Trigonal La2CeIr9 from first principles

La2CeIr9 was built from LaIr3 (R-3m) by replacing 33.3% of the La by Ce in an ordered pattern.

Structure relaxed by r2SCAN in the program VASP. Relaxed separately: PBEsol (GPAW), the machine-learned potential PET-OMat-S and LDA (VASP).

Computing times, on virtual CPUs of a shared Intel Xeon server
Method | k-points | One run
r2SCAN (VASP) | 7×7×7 | not given
r2SCAN (GPAW) | 7×7×7 | 46 min on 8 CPUs
PBEsol (GPAW) | 7×7×7 | 13 min on 8 CPUs
LDA (VASP) | 7×7×7 | not given
SCAN (VASP) | 7×7×7 | not given
PET-OMat-S | n/a | under 1 s on 1 CPU
One run is the wall time to compute the 12-atom cell from scratch, at fixed geometry with those k-points, plus any analysis of its bands, orbitals and charges, which differs between methods.

The density of states is a broadened average over interpolated bands, and can be 20% or more from the value at the Fermi level itself. A review of the runs doubts the density of states, as the average over energy may be far from the value at the Fermi level itself, and can even change the other way.

The crystal is trigonal (R3m). Its primitive cell in fractional coordinates:
a, b, c = 5.359, 5.359, 9.364 Å; α, β, γ = 106.63°, 106.63°, 60°
Ce 0.1377 0.1377 0.4132
La 0.8602 0.8602 0.5805
La 0.9989 0.9989 0.9966
Ir 0.5806 0.0837 0.2448
Ir 0.0837 0.5806 0.2448
Ir 0.5806 0.5806 0.2448
Ir 0.4202 0.9171 0.7575
Ir 0.9171 0.4202 0.7575
Ir 0.4202 0.4202 0.7575
Ir 0.3325 0.3325 0.9974
Ir 0.6682 0.6682 0.0047
Ir 0.5003 0.5003 0.5008

Property | Method and value
Formation energy (eV/atom) | r2SCAN gives −0.621, PBEsol gives −0.489, PET-OMat-S gives −0.558, LDA gives −0.510
Volume per atom (Å³) | r2SCAN gives 18.32, PBEsol gives 17.88, PET-OMat-S gives 18.54, LDA gives 17.70
Density of states within 0.4 eV of E_F (states/eV per atom) | r2SCAN gives 1.08, PBEsol gives 1.15, LDA gives 1.14

It has no band gap in r2SCAN, and the states at the Fermi level are mainly Ir d.

At 0 K, PET-OMat-S finds a vibration that is very soft or unstable. Its r2SCAN energy of mixing from LaIr3 and CeIr3 in the R-3m structure is +4 meV/atom.